Relaxed structures: InGaSeTe

A second layer was laid on a sheet of InGaSeTe, in different stackings. The atoms and the in-plane lattice relaxed, and the threefold axis kept the layers from sliding.

A sheet of InGaSeTe, relaxed in PBE+D3(BJ) (VASP):
4
Lattice="4.0367 0 0 -2.0184 3.4959 0 0 0 18.2216" pbc="T T F"
Se 2.018 1.165 6.487
Ga 0 0 7.562
In 0 0 10.184
Te 2.018 1.165 11.737

A sheet of InGaSeTe, two layers, parallel, Se over Te, relaxed in PBE+D3(BJ) (VASP):
8
Lattice="4.0334 0 0 -2.0167 3.493 0 0 0 27.1684" pbc="T T F"
Se 2.017 1.164 6.409
Ga 0 0 7.483
In 0 0 10.104
Te 2.017 1.164 11.661
Se 2.017 1.164 15.519
Ga 0 0 16.594
In 0 0 19.214
Te 2.017 1.164 20.768

A sheet of InGaSeTe, two layers, parallel, Se over a hollow, relaxed in PBE+D3(BJ) (VASP):
8
Lattice="4.0411 0 0 -2.0206 3.4997 0 0 0 26.4684" pbc="T T F"
Se 2.021 1.167 6.429
Ga 0 0 7.498
In 0 0 10.119
Te 2.021 1.167 11.665
Se 0 2.333 14.809
Ga 2.021 1.167 15.88
In 2.021 1.167 18.501
Te 0 2.333 20.052

A sheet of InGaSeTe, two layers, turned 180°, Se over In, relaxed in PBE+D3(BJ) (VASP):
8
Lattice="4.0374 0 0 -2.0187 3.4965 0 0 0 26.4684" pbc="T T F"
Se 2.019 1.166 6.407
Ga 0 0 7.478
In 0 0 10.1
Te 2.019 1.166 11.651
Se 0 0 14.825
Ga 2.019 1.166 15.9
In 2.019 1.166 18.52
Te 0 0 20.072

A sheet of InGaSeTe, two layers, turned 180°, Se over Te, relaxed in PBE+D3(BJ) (VASP):
8
Lattice="4.0334 0 0 -2.0167 3.493 0 0 0 27.1684" pbc="T T F"
Se 2.017 1.164 6.409
Ga 0 0 7.484
In 0 0 10.105
Te 2.017 1.164 11.662
Se 2.017 1.164 15.519
Ga 0 2.329 16.594
In 0 2.329 19.213
Te 2.017 1.164 20.768
